Relaxed structures: SnSSe

The amount of P in SnSSe was varied, by putting it in place of one Se atom (site 4 of 4) in cells of 36 and 12 atoms. In each cell the atoms and the lattice relaxed.

SnSSe (P3m1), relaxed in vdW-DF3-opt2 (Quantum ESPRESSO):
{"group": "P3m1", "cell": {"a": 3.77, "c": 23.905}, "sites": [["S", "1a", 0, 0, 0.8726], ["S", "1c", "2/3", "1/3", 0.5047], ["S", "1c", "2/3", "1/3", 0.7555], ["S", "1c", "2/3", "1/3", 0.9946], ["Se", "1a", 0, 0, 0.3753], ["Se", "1b", "1/3", "2/3", 0.1155], ["Se", "1b", "1/3", "2/3", 0.6265], ["Se", "1c", "2/3", "1/3", 0.2516], ["Sn", "1a", 0, 0, 0.1833], ["Sn", "1a", 0, 0, 0.694], ["Sn", "1b", "1/3", "2/3", 0.4431], ["Sn", "1b", "1/3", "2/3", 0.9333]]}

SnSSe (P3m1), relaxed in HSE06+D3(BJ) (VASP):
{"group": "P3m1", "cell": {"a": 3.698, "c": 23.493}, "sites": [["S", "1a", 0, 0, 0.8736], ["S", "1c", "2/3", "1/3", 0.5037], ["S", "1c", "2/3", "1/3", 0.7543], ["S", "1c", "2/3", "1/3", 0.9947], ["Se", "1a", 0, 0, 0.3753], ["Se", "1b", "1/3", "2/3", 0.1165], ["Se", "1b", "1/3", "2/3", 0.6261], ["Se", "1c", "2/3", "1/3", 0.2518], ["Sn", "1a", 0, 0, 0.184], ["Sn", "1a", 0, 0, 0.6933], ["Sn", "1b", "1/3", "2/3", 0.4427], ["Sn", "1b", "1/3", "2/3", 0.934]]}

SnSSe (P3m1), relaxed in BLYP+D3 (SIESTA):
{"group": "P3m1", "cell": {"a": 3.896, "c": 24.305}, "sites": [["S", "1a", 0, 0, 0.872], ["S", "1c", "2/3", "1/3", 0.5051], ["S", "1c", "2/3", "1/3", 0.7558], ["S", "1c", "2/3", "1/3", 0.9933], ["Se", "1a", 0, 0, 0.3768], ["Se", "1b", "1/3", "2/3", 0.1155], ["Se", "1b", "1/3", "2/3", 0.6276], ["Se", "1c", "2/3", "1/3", 0.2504], ["Sn", "1a", 0, 0, 0.1827], ["Sn", "1a", 0, 0, 0.6946], ["Sn", "1b", "1/3", "2/3", 0.4439], ["Sn", "1b", "1/3", "2/3", 0.9323]]}

P substituting for Se (site 4 of 4) in SnSSe (P3m1), 8.33% P, spin-polarized, relaxed in r2SCAN+D3(BJ) (VASP):
{"group": "P31m", "cell": {"a": 6.453, "c": 24.485}, "sites": [["P", "1a", 0, 0, 0.7523], ["S", "1a", 0, 0, 0.0075], ["S", "1a", 0, 0, 0.2471], ["S", "1a", 0, 0, 0.4977], ["S", "2b", "1/3", "2/3", 0.0078], ["S", "2b", "1/3", "2/3", 0.2471], ["S", "2b", "1/3", "2/3", 0.4976], ["S", "3c", 0, 0.667, 0.1252], ["Se", "2b", "1/3", "2/3", 0.7489], ["Se", "3c", 0, 0.3333, 0.3716], ["Se", "3c", 0, 0.3426, 0.8827], ["Se", "3c", 0, 0.6669, 0.6223], ["Sn", "3c", 0, 0.3333, 0.0667], ["Sn", "3c", 0, 0.3335, 0.5569], ["Sn", "3c", 0, 0.6667, 0.3063], ["Sn", "3c", 0, 0.6762, 0.8159]]}

P substituting for Se (site 4 of 4) in SnSSe (P3m1), 8.33% P, spin-polarized, relaxed in rev-vdW-DF2 (VASP):
{"group": "P31m", "cell": {"a": 6.504, "c": 24.136}, "sites": [["P", "1a", 0, 0, 0.7494], ["S", "1a", 0, 0, 0.0052], ["S", "1a", 0, 0, 0.2454], ["S", "1a", 0, 0, 0.4967], ["S", "2b", "1/3", "2/3", 0.0056], ["S", "2b", "1/3", "2/3", 0.2454], ["S", "2b", "1/3", "2/3", 0.4967], ["S", "3c", 0, 0.6671, 0.1267], ["Se", "2b", "1/3", "2/3", 0.7456], ["Se", "3c", 0, 0.3334, 0.3737], ["Se", "3c", 0, 0.3433, 0.8838], ["Se", "3c", 0, 0.6675, 0.6256], ["Sn", "3c", 0, 0.3333, 0.0664], ["Sn", "3c", 0, 0.3335, 0.5579], ["Sn", "3c", 0, 0.6667, 0.3065], ["Sn", "3c", 0, 0.6762, 0.8148]]}

P substituting for Se (site 4 of 4) in SnSSe (P3m1), 8.33% P, spin-polarized, relaxed in BLYP+D3 (SIESTA):
{"group": "P31m", "cell": {"a": 6.767, "c": 23.957}, "sites": [["P", "1a", 0, 0, 0.7537], ["S", "1a", 0, 0, 0.004], ["S", "1a", 0, 0, 0.2444], ["S", "1a", 0, 0, 0.4976], ["S", "2b", "1/3", "2/3", 0.0042], ["S", "2b", "1/3", "2/3", 0.2444], ["S", "2b", "1/3", "2/3", 0.4984], ["S", "3c", 0, 0.6668, 0.127], ["Se", "2b", "1/3", "2/3", 0.7445], ["Se", "3c", 0, 0.3335, 0.3742], ["Se", "3c", 0, 0.3379, 0.8815], ["Se", "3c", 0, 0.6697, 0.6282], ["Sn", "3c", 0, 0.332, 0.5601], ["Sn", "3c", 0, 0.3333, 0.0659], ["Sn", "3c", 0, 0.6665, 0.8126], ["Sn", "3c", 0, 0.6666, 0.3063]]}

P substituting for Se (site 4 of 4) in SnSSe (P3m1), 25% P, relaxed in r2SCAN+D3(BJ) (VASP) (doubtful: the cells may differ in a second way, such as a distortion that only some of them made, so their differences needn't come from the stated change):
12
Lattice="1.9227 -3.2757 -0.0127 -3.7982 0.0273 0.0127 0.0749 -0.0433 -23.9033" pbc="T T T"
S -1.42 -0.807 -23.853
Sn -1.402 -2.983 -22.427
S 0.493 -1.912 -21.021
S -1.378 -0.832 -18.066
Sn 0.534 -1.936 -16.645
Se -1.355 -3.01 -15.062
S 0.577 -1.961 -11.996
Sn -1.322 -0.864 -10.578
Se -1.142 -3.133 -7.658
P -1.583 -0.713 -6.331
Sn 0.484 -1.907 -4.556
Se -1.488 -2.933 -3.01

P substituting for Se (site 4 of 4) in SnSSe (P3m1), 25% P, relaxed in rev-vdW-DF2 (VASP) (doubtful: the cells may differ in a second way, such as a distortion that only some of them made, so their differences needn't come from the stated change):
12
Lattice="1.9537 -3.3109 -0.0082 -3.8442 0.0365 0.0082 0.0498 -0.0288 -23.2982" pbc="T T T"
S -1.455 -0.8 -23.286
Sn -1.435 -2.995 -21.833
S 0.481 -1.918 -20.409
S -1.409 -0.827 -17.633
Sn 0.525 -1.943 -16.188
Se -1.39 -3.021 -14.58
S 0.564 -1.966 -11.689
Sn -1.361 -0.854 -10.267
Se -1.158 -3.154 -7.612
P -1.588 -0.723 -6.27
Sn 0.498 -1.928 -4.456
Se -1.503 -2.955 -2.895

P substituting for Se (site 4 of 4) in SnSSe (P3m1), 25% P, relaxed in vdW-DF3-opt2 (Quantum ESPRESSO) (doubtful: the cells may differ in a second way, such as a distortion that only some of them made, so their differences needn't come from the stated change):
12
Lattice="1.9486 -3.308 -0.009 -3.8391 0.0335 0.009 0.0552 -0.0319 -23.1957" pbc="T T T"
S -1.444 -0.807 -23.179
Sn -1.425 -3 -21.725
S 0.489 -1.923 -20.301
S -1.404 -0.83 -17.58
Sn 0.528 -1.945 -16.134
Se -1.384 -3.024 -14.527
S 0.565 -1.966 -11.671
Sn -1.357 -0.857 -10.248
Se -1.171 -3.147 -7.566
P -1.588 -0.723 -6.234
Sn 0.493 -1.925 -4.411
Se -1.503 -2.955 -2.853

P substituting for Se (site 4 of 4) in SnSSe (P3m1), 25% P, relaxed in BLYP+D3 (SIESTA) (doubtful: the cells may differ in a second way, such as a distortion that only some of them made, so their differences needn't come from the stated change):
12
Lattice="2.0151 -3.4369 -0.0121 -3.984 0.0267 0.0121 0.0746 -0.043 -24.094" pbc="T T T"
S -1.47 -0.86 -23.97
Sn -1.456 -3.141 -22.506
S 0.533 -2.016 -21.073
S -1.439 -0.877 -18.328
Sn 0.566 -2.035 -16.869
Se -1.417 -3.164 -15.257
S 0.617 -2.065 -12.339
Sn -1.373 -0.915 -10.909
Se -1.3 -3.231 -7.66
P -1.743 -0.702 -6.371
Sn 0.538 -2.019 -4.374
Se -1.536 -3.095 -2.834
